Relaxed structures: Cs2PdCl4

One point defect at a time was put into Cs2PdCl4: Cl vacancy; Pd vacancy. The perfect cell has 28 atoms. Its lattice was held, and the atoms relaxed.

A neutral Cl vacancy in Cs2PdCl4 (P4/mmm), 28-atom cell, spin-polarized, relaxed in PBE (GPAW):
{"group": "Imm2", "cell": {"a": 10.725, "b": 18.961, "c": 10.725}, "sites": [["Cl", "2a", 0, 0, 0.2248], ["Cl", "2a", 0, 0, 0.7892], ["Cl", "2b", 0, 0.5, 0.247], ["Cl", "4c", 0.2182, 0, 0.007], ["Cl", "4c", 0.219, 0.5, 0.9859], ["Cl", "4d", 0, 0.2505, 0.2144], ["Cl", "4d", 0, 0.2517, 0.7785], ["Cl", "8e", 0.2179, 0.2489, 0.9967], ["Cs", "8e", 0.2428, 0.128, 0.2515], ["Cs", "8e", 0.2471, 0.3787, 0.2438], ["Pd", "2a", 0, 0, 0.0072], ["Pd", "2b", 0, 0.5, 0.0173], ["Pd", "4d", 0, 0.2501, 0.9963]]}

A neutral Pd vacancy in Cs2PdCl4 (P4/mmm), 28-atom cell, spin-polarized, relaxed in PBE (GPAW):
{"group": "I4/mmm", "cell": {"a": 10.725, "c": 18.961}, "sites": [["Cl", "8i", 0, 0.2592, 0], ["Cl", "8j", 0, 0.2157, 0.5], ["Cl", "16n", 0, 0.2166, 0.2567], ["Cs", "16m", 0.2399, 0.2399, 0.1205], ["Pd", "2b", 0, 0, 0.5], ["Pd", "4e", 0, 0, 0.2573]]}
